YSc4AlN6 (P4mm)

The starting structure is that of ScN (Fm-3m), with 1/6 of the Sc replaced by Al and 1/6 of the Sc replaced by Y in one ordered arrangement.

PBEsol: plane-wave DFT (Quantum ESPRESSO), gave the structure
MACE-MPA-0: machine-learned potential, relaxed for itself

Computing times, on virtual CPUs of a shared server
Method | k-points | One run
PBEsol (Quantum ESPRESSO) | 10×10×2 | 2.3 min on 8 CPUs
TPSS (VASP) | 10×10×2 | not given
MACE-MPA-0 | n/a | under 1 s on 1 CPU
One run is the wall time to compute the 12-atom cell from scratch, at fixed geometry with those k-points, plus any analysis of its bands, orbitals and charges, which differs between methods.

A machine-learned potential finds that this structure, once disturbed, distorts and gains at least 11 meV per atom. The density of states is a broadened average over interpolated bands, and can be 20% or more from the value at the Fermi level itself. A review of the runs doubts the density of states, as the average over energy may be far from the value at the Fermi level itself, and can even change the other way.

The crystal is tetragonal (P4mm). Its primitive cell in extended XYZ format, in Å:
12
Lattice="-3.1887 0 0 0 -3.1887 0 0 0 13.4393" pbc="T T T"
N 0 0 2.268
N -1.594 -1.594 4.536
N 0 0 6.588
N -1.594 -1.594 8.697
N 0 0 11.285
N -1.594 -1.594 0.046
Al -1.594 -1.594 6.618
Sc 0 0 0.095
Sc -1.594 -1.594 2.324
Sc 0 0 4.537
Sc -1.594 -1.594 11.337
Y 0 0 8.866

At 0 K, MACE-MPA-0 finds it unstable, with imaginary vibration at the zone centre (down to 261i cm⁻¹).

Formation energy (eV/atom): PBEsol gives −1.815, MACE-MPA-0 gives −1.669
Volume per atom (Å³): PBEsol gives 11.39, MACE-MPA-0 gives 11.78
Density of states within 0.4 eV of E_F (states/eV per atom): PBEsol gives 0.04

It has no band gap in PBEsol, and the states at the Fermi level are mainly N p and Sc d.